Cs2RbBi3Te2SSe3 (P1)

This crystal was built from KBiSSe (R3m) by replacing 66.7% of the S by Te in an ordered pattern, then replacing K by Cs, then replacing 33.3% of the Cs by Rb in an ordered pattern.

Structure relaxed by r2SCAN in our DFT code. Also run on that structure: the hybrid HSE06 (our DFT code). Relaxed separately: PBEsol (our DFT code).

Computing times, on virtual CPUs of a shared AMD EPYC server
Method | k-points | One run
r2SCAN (our DFT code) | 4×4×3 | 3.3 min on 1 CPU
PBEsol (our DFT code) | 4×4×3 | 2.3 min on 1 CPU
r2SCAN+D3(BJ)-ATM (our DFT code) | 4×4×3 | 77 s on 1 CPU
TASK (GPAW) | 4×4×3 | not given
HSE06 (our DFT code) | 2×2×2 | 83 s on 1 CPU
DD-RSH-CAM (our DFT code) | 2×2×2 | 1.8 min on 1 CPU
One run is the wall time to compute the 12-atom cell from scratch, at fixed geometry with those k-points, plus any analysis of its bands, orbitals and charges, which differs between methods. One run of DD-RSH-CAM (our DFT code) leaves out the run for its permittivity.

Spin-orbit coupling is left out of the properties listed below, though the crystal holds Bi and Te. The formation energy's elemental references include the S8 molecule.

The crystal is triclinic (P1). Its primitive cell in extended XYZ format, in Å:
12
Lattice="-6.6124 -3.8089 0.0011 -0.0107 7.6364 -0.0366 -2.2244 -1.228 -8.4205" pbc="T T T"
Te -2.173 -1.185 -2.402
Te -4.432 2.573 -2.42
S -6.681 -1.259 -2.693
Rb -2.213 -1.138 -8.19
Cs -4.276 2.497 -8.293
Cs -6.818 -1.338 -8.247
Se -2.281 3.968 -5.793
Se -4.434 -0.015 -5.82
Se -6.595 3.764 -5.81
Bi -6.617 1.229 -4.239
Bi -2.097 1.376 -4.121
Bi -4.485 -2.453 -4.227

Property | r2SCAN | HSE06 | PBEsol
Band gap (eV) | 1.33 | 1.59 | 0.98
Formation energy (eV/atom) | −0.831 | n/a | −0.714
Volume per atom (Å³) | 35.46 | n/a | 34.12
Mean static permittivity | 44.1 | n/a | n/a
Bulk modulus (GPa) | n/a | n/a | 31
Harmonic-mean electron mass (m_e) | 0.202 | n/a | 0.165

In r2SCAN the gap is indirect; the valence edge is mainly Se p and Te p; the conduction edge is mainly Bi p.

At 0 K, r2SCAN finds no imaginary vibration at the zone centre.